Relaxed structures: NpFe2Si2

Biaxial strain was applied to NpFe2Si2 in the (001) plane. Positive strain is tensile. Indices refer to the conventional cell of the ordered crystal (I4/mmm). The atoms and the rest of the lattice relaxed, so that the only stress is the imposed one.

NpFe2Si2 (I4/mmm), +1.5% biaxial strain in the (001) plane, spin-polarized, relaxed in PBEsol:
{"group": "I4/mmm", "cell": {"a": 3.965, "c": 9.167}, "sites": [["Fe", "4d", 0, 0.5, 0.25], ["Np", "2a", 0, 0, 0], ["Si", "4e", 0, 0, 0.3685]]}

NpFe2Si2 (I4/mmm), +3% biaxial strain in the (001) plane, spin-polarized, relaxed in PBEsol:
{"group": "I4/mmm", "cell": {"a": 4.024, "c": 9.072}, "sites": [["Fe", "4d", 0, 0.5, 0.25], ["Np", "2a", 0, 0, 0], ["Si", "4e", 0, 0, 0.3675]]}

NpFe2Si2 (I4/mmm), +4.5% biaxial strain in the (001) plane, spin-polarized, relaxed in PBEsol (doubtful):
{"group": "I4/mmm", "cell": {"a": 4.082, "c": 8.991}, "sites": [["Fe", "4d", 0, 0.5, 0.25], ["Np", "2a", 0, 0, 0], ["Si", "4e", 0, 0, 0.3665]]}

NpFe2Si2 (I4/mmm), +4.5% biaxial strain in the (001) plane, other dimensions held, spin-polarized, relaxed in PBEsol:
{"group": "I4/mmm", "cell": {"a": 4.082, "c": 9.283}, "sites": [["Fe", "4d", 0, 0.5, 0.25], ["Np", "2a", 0, 0, 0], ["Si", "4e", 0, 0, 0.366]]}
